Crystal record: NaAgPbSnCl6 (R3)

NaAgPbSnCl6 was modelled from Na2SrSnCl6 (R3) by replacing Sr by Pb, then replacing 50% of the Na by Ag in an ordered pattern.

Structure relaxed by r2SCAN in our DFT code. Relaxed separately: the hybrid HSE06 (VASP) and PBEsol (our DFT code).

Computing times, on virtual CPUs of a shared AMD EPYC server
Method | k-points | One run
r2SCAN (our DFT code) | 5×5×5 | 2.5 min on 1 CPU
PBEsol (our DFT code) | 5×5×5 | 53 s on 1 CPU
r2SCAN+SOC (our DFT code) | 5×5×5 | 2.2 min on 2 CPUs
HSE06 (VASP) | 2×2×2 | not given
N12-SX (VASP) | 2×2×2 | not given
One run is the wall time to compute the 10-atom cell from scratch, at fixed geometry with those k-points, plus any analysis of its bands, orbitals and charges, which differs between methods. Semilocal runs correct the energies, forces and stresses of HSE06 (VASP) and N12-SX (VASP) for a coarse k-mesh, and a single run's time leaves them out.

Spin-orbit coupling is left out of the properties listed below, though the crystal holds Pb. The HSE06 k-mesh is coarse, which can put its gap about 0.05 eV off.

data_NaAgPbSnCl6
_symmetry_space_group_name_H-M 'R3'
_symmetry_Int_Tables_number 146
_cell_length_a 7.265
_cell_length_b 7.265
_cell_length_c 18.537
_cell_angle_alpha 90
_cell_angle_beta 90
_cell_angle_gamma 120
loop_
_atom_site_label
_atom_site_fract_x
_atom_site_fract_y
_atom_site_fract_z
Ag1 0 0 0.9943
Na1 0 0 0.4969
Cl1 0.0297 0.3054 0.0995
Cl2 0.0333 0.6377 0.2697
Pb1 0 0 0.1973
Sn1 0 0 0.6975

At 0 K, r2SCAN finds no imaginary vibration at the zone centre. Its r2SCAN energy of mixing from Na2PbSnCl6 and Ag2PbSnCl6 in the R3 structure is +3 meV/atom.

Property | Method and value
Band gap (eV) | r2SCAN gives 3.62, HSE06 gives 4.06, PBEsol gives 2.97
Formation energy (eV/atom) | r2SCAN gives −1.287, HSE06 gives −1.164, PBEsol gives −1.118
Volume per atom (Å³) | r2SCAN gives 28.24, HSE06 gives 29.14, PBEsol gives 27.27
Mean static permittivity | r2SCAN gives 20.4, PBEsol gives 20.8
Bulk modulus (GPa) | PBEsol gives 26

In r2SCAN the gap is indirect; the valence edge is mainly Cl p and Sn s; the conduction edge is mainly Pb p and Sn p. TM in the program VASP has no result, as its relaxation didn't settle in 14 steps.